Relaxed structures: Zn7S6Se

One point defect at a time was put into Zn7S6Se: Se-on-S antisite (site 2 of 3); Zn vacancy (site 2 of 4). The perfect cell has 28 atoms. Its lattice was held, and the atoms relaxed.

Zn7S6Se (Imm2), relaxed in PBEsol:
{"group": "Imm2", "cell": {"a": 3.815, "b": 26.718, "c": 5.393}, "sites": [["S", "4d", 0, 0.0735, 0.2506], ["S", "4d", 0, 0.2144, 0.2493], ["S", "4d", 0, 0.3552, 0.2502], ["Se", "2b", 0, 0.5, 0.2491], ["Zn", "2a", 0, 0, 0.0215], ["Zn", "4d", 0, 0.1437, 0.9967], ["Zn", "4d", 0, 0.2848, 0.997], ["Zn", "4d", 0, 0.425, 0.9959]]}

Zn7S6Se (Imm2), relaxed in r2SCAN+D3(BJ):
{"group": "Imm2", "cell": {"a": 3.819, "b": 26.742, "c": 5.397}, "sites": [["S", "4d", 0, 0.0735, 0.2506], ["S", "4d", 0, 0.2144, 0.2493], ["S", "4d", 0, 0.3553, 0.2501], ["Se", "2b", 0, 0.5, 0.2492], ["Zn", "2a", 0, 0, 0.0212], ["Zn", "4d", 0, 0.1437, 0.9967], ["Zn", "4d", 0, 0.2848, 0.997], ["Zn", "4d", 0, 0.4251, 0.996]]}

A neutral Se-on-S antisite (site 2 of 3) in Zn7S6Se (Imm2), 28-atom cell, relaxed in r2SCAN:
28
Lattice="3.8384 0 -5.4255 3.8384 0 5.4255 -1.9192 -13.44 -2.7127" pbc="T T T"
S 1.92 -11.476 -6.781
Zn 3.838 -0.003 -5.318
Se 3.839 -13.431 -4.075
S 3.838 -9.555 -4.069
S 3.839 -5.763 -4.074
S 3.838 -1.97 -4.066
Zn 1.917 -9.583 -2.74
Zn 1.979 -5.784 -2.674
Zn 5.699 -5.784 -2.672
Zn 1.917 -2.008 -2.745
Zn 1.919 -13.412 -2.609
S 1.919 -11.458 -1.353
S 1.916 -7.702 -1.357
S 5.761 -7.706 -1.358
S 1.917 -3.866 -1.354
S 5.76 -3.862 -1.355
Se 1.919 -0.008 -1.361
Zn 3.839 -11.452 -0.031
Zn -0.001 -11.425 -0.027
Zn 0 -7.662 -0.009
Zn 3.839 -7.744 -0.043
Zn 0 -3.858 -0.012
Zn 3.838 -3.772 -0.047
S 3.838 -9.595 1.358
Se 3.839 -5.761 1.352
S 3.838 -1.928 1.36
Zn 1.921 -9.593 2.687
Zn 1.921 -1.999 2.682

A neutral Se-on-S antisite (site 2 of 3) in Zn7S6Se (Imm2), 28-atom cell, relaxed in PBEsol:
28
Lattice="3.8151 0 -5.3928 3.8151 0 5.3928 -1.9075 -13.3588 -2.6964" pbc="T T T"
S 1.908 -11.406 -6.74
Zn 3.815 -0.003 -5.283
Se 3.816 -13.35 -4.052
S 3.815 -5.728 -4.05
S 3.815 -9.495 -4.044
S 3.815 -1.959 -4.042
Zn 1.906 -9.525 -2.724
Zn 1.969 -5.75 -2.657
Zn 5.662 -5.75 -2.655
Zn 1.905 -1.999 -2.73
Zn 1.908 -13.33 -2.591
Se 1.907 -0.009 -1.354
S 1.907 -11.387 -1.345
S 1.904 -7.656 -1.349
S 5.726 -7.661 -1.35
S 1.904 -3.844 -1.345
S 5.726 -3.84 -1.346
Zn -0.001 -11.353 -0.027
Zn 3.816 -11.381 -0.032
Zn 3.815 -7.698 -0.044
Zn 0 -7.615 -0.01
Zn 0 -3.835 -0.012
Zn 3.815 -3.747 -0.048
Se 3.815 -5.725 1.343
S 3.815 -9.537 1.351
S 3.815 -1.915 1.353
Zn 1.909 -9.536 2.671
Zn 1.91 -1.989 2.666

A neutral Se-on-S antisite (site 2 of 3) in Zn7S6Se (Imm2), 28-atom cell, relaxed in r2SCAN+D3(BJ):
28
Lattice="3.8187 0 -5.3973 3.8187 0 5.3973 -1.9093 -13.3709 -2.6987" pbc="T T T"
S 1.91 -11.416 -6.746
Zn 3.818 -0.003 -5.288
Se 3.819 -13.362 -4.055
S 3.819 -5.733 -4.053
S 3.819 -9.504 -4.047
S 3.819 -1.961 -4.045
Zn 1.908 -9.534 -2.727
Zn 1.969 -5.755 -2.66
Zn 5.669 -5.755 -2.658
Zn 1.907 -1.999 -2.731
Zn 1.909 -13.343 -2.594
S 5.731 -7.667 -1.351
Se 1.909 -0.009 -1.355
S 1.909 -11.398 -1.346
S 1.906 -7.663 -1.35
S 1.906 -3.847 -1.346
S 5.731 -3.842 -1.348
Zn -0.001 -11.365 -0.027
Zn 3.819 -11.394 -0.031
Zn 3.819 -7.704 -0.043
Zn 0 -7.622 -0.01
Zn 0 -3.839 -0.012
Zn 3.819 -3.752 -0.047
Se 3.819 -5.731 1.345
S 3.819 -9.546 1.352
S 3.819 -1.917 1.353
Zn 1.911 -9.544 2.673
Zn 1.912 -1.989 2.669

A neutral Zn vacancy (site 2 of 4) in Zn7S6Se (Imm2), 28-atom cell, relaxed in r2SCAN:
27
Lattice="3.8384 0 -5.4255 3.8384 0 5.4255 -1.9192 -13.44 -2.7127" pbc="T T T"
S 1.917 -11.458 -6.79
Zn 3.791 -3.93 -5.453
Zn 3.791 -7.597 -5.449
Zn 3.835 -0.009 -5.301
S 3.84 -9.542 -4.07
S 3.827 -5.763 -4.058
S 3.84 -1.984 -4.07
Zn 1.92 -5.784 -2.755
Zn 1.919 -9.54 -2.73
Zn 5.757 -9.491 -2.698
Zn 1.919 -2.051 -2.734
Zn 5.757 -2.1 -2.712
S 1.92 -11.465 -1.36
S 5.758 -7.622 -1.38
S 5.759 -3.945 -1.382
Se 1.92 -0.003 -1.368
Se 5.756 -0.013 -1.377
S 1.92 -7.668 -1.338
S 1.92 -3.896 -1.334
Zn -0.003 -11.408 -0.021
Zn 3.84 -11.403 -0.015
Zn 3.886 -7.596 -0.023
Zn 3.888 -3.929 -0.027
Zn 3.84 -0.014 0.128
S 3.835 -9.536 1.357
S 3.852 -5.761 1.367
S 3.837 -1.987 1.356

A neutral Zn vacancy (site 2 of 4) in Zn7S6Se (Imm2), 28-atom cell, relaxed in PBEsol:
27
Lattice="3.8151 0 -5.3928 3.8151 0 5.3928 -1.9075 -13.3588 -2.6964" pbc="T T T"
S 1.905 -11.38 -6.748
Zn 3.764 -7.547 -5.417
Zn 3.763 -3.909 -5.423
Zn 3.812 -0.006 -5.264
S 3.818 -9.477 -4.045
S 3.827 -5.727 -4.019
S 3.817 -1.978 -4.047
Zn 1.908 -5.749 -2.751
Zn 1.907 -9.48 -2.712
Zn 5.722 -9.42 -2.675
Zn 5.722 -2.106 -2.69
Zn 1.908 -2.042 -2.718
S 1.908 -11.394 -1.351
S 5.723 -7.534 -1.388
S 5.724 -3.968 -1.392
Se 1.908 -0.003 -1.361
Se 5.721 -0.023 -1.37
S 1.908 -7.617 -1.33
S 1.909 -3.878 -1.326
Zn -0.003 -11.341 -0.016
Zn 3.816 -11.33 -0.013
Zn 3.867 -7.544 -0.024
Zn 3.869 -3.91 -0.03
Zn 3.817 -0.016 0.131
S 3.811 -9.468 1.349
S 3.813 -1.984 1.347
S 3.805 -5.725 1.373

A neutral Zn vacancy (site 2 of 4) in Zn7S6Se (Imm2), 28-atom cell, relaxed in r2SCAN+D3(BJ):
27
Lattice="3.8187 0 -5.3973 3.8187 0 5.3973 -1.9093 -13.3709 -2.6987" pbc="T T T"
S 1.907 -11.39 -6.759
Zn 3.771 -7.551 -5.419
Zn 3.77 -3.916 -5.424
Zn 3.815 -0.006 -5.273
S 3.821 -9.489 -4.051
S 3.82 -1.977 -4.053
S 3.829 -5.733 -4.018
Zn 1.909 -9.491 -2.716
Zn 5.727 -9.426 -2.682
Zn 1.91 -5.755 -2.746
Zn 5.727 -2.106 -2.695
Zn 1.91 -2.041 -2.72
S 1.91 -11.407 -1.355
S 5.728 -7.55 -1.383
S 5.729 -3.96 -1.386
Se 1.91 -0.001 -1.364
Se 5.727 -0.022 -1.374
S 1.91 -7.627 -1.33
S 1.91 -3.878 -1.326
Zn -0.003 -11.352 -0.021
Zn 3.82 -11.341 -0.016
Zn 3.867 -7.548 -0.022
Zn 3.869 -3.917 -0.027
Zn 3.821 -0.017 0.126
S 3.816 -9.48 1.349
S 3.817 -1.984 1.347
S 3.809 -5.732 1.38
